Monoclinic Na2CuGe2O6 from first principles

This crystal was modelled from Na2CuC2O6 (P21/c) by replacing C by Ge.

We optimised the atoms and lattice with plane-wave PBE in VASP, keeping the symmetry. We then ran local-orbital PBE+U+D3(BJ) (SIESTA; U = 5 eV on Cu 3d) on the result. For comparison we relaxed it with the machine-learned potential SevenNet-0.

Computing times, on virtual CPUs of a shared server
Method | k-points | One run
PBE (VASP) | 4×3×4 | not given
PBE+U+D3(BJ) (SIESTA) | 4×3×4 | 3 min on 4 CPUs
SevenNet-0 | n/a | under 1 s on 1 CPU
One run is the wall time to compute the 22-atom cell from scratch, at fixed geometry with those k-points, plus any analysis of its bands, orbitals and charges, which differs between methods.

An atom moved by 0.9 Å as the cell relaxed, so its bonds may not be those that it was built with. The cell's proportions changed by 53% as it relaxed. Bulk Na2CuGe2O6 was computed with parallel spins. At its relaxed geometry under PBE, one antiparallel start ends within 15 meV per magnetic atom, so the true order is left open.

The crystal is monoclinic, P21/c (No. 14), with a = 5.949 Å, b = 10.128 Å, c = 5.676 Å, β = 106.4°. Its sites are Ge 4e (0.745, 0.2124, 0.238); O 4e (0.444, 0.7274, 0.056), 4e (0.173, 0.5480, 0.272), 4e (0.014, 0.8155, 0.127); Na 4e (0.235, 0.3515, 0.117); Cu 2a (0, 0, 0).

Property | PBE | PBE+U+D3(BJ) | SevenNet-0
Band gap (eV) | 0.99 | 2.19 | n/a
Formation energy (eV/atom) | −1.528 | n/a | −1.563
Spin moment per atom (μB) | 0.09 | 0.09 | n/a
Volume per atom (Å³) | 14.91 | n/a | 14.86
Bulk modulus (GPa) | n/a | n/a | 36

In PBE the valence edge is mainly O p and Cu d; the conduction edge is mainly Cu d and O p. In Quantum ESPRESSO, PBE gives a band gap of 0.87 eV.

At 0 K, SevenNet-0 finds no imaginary vibration at the zone centre.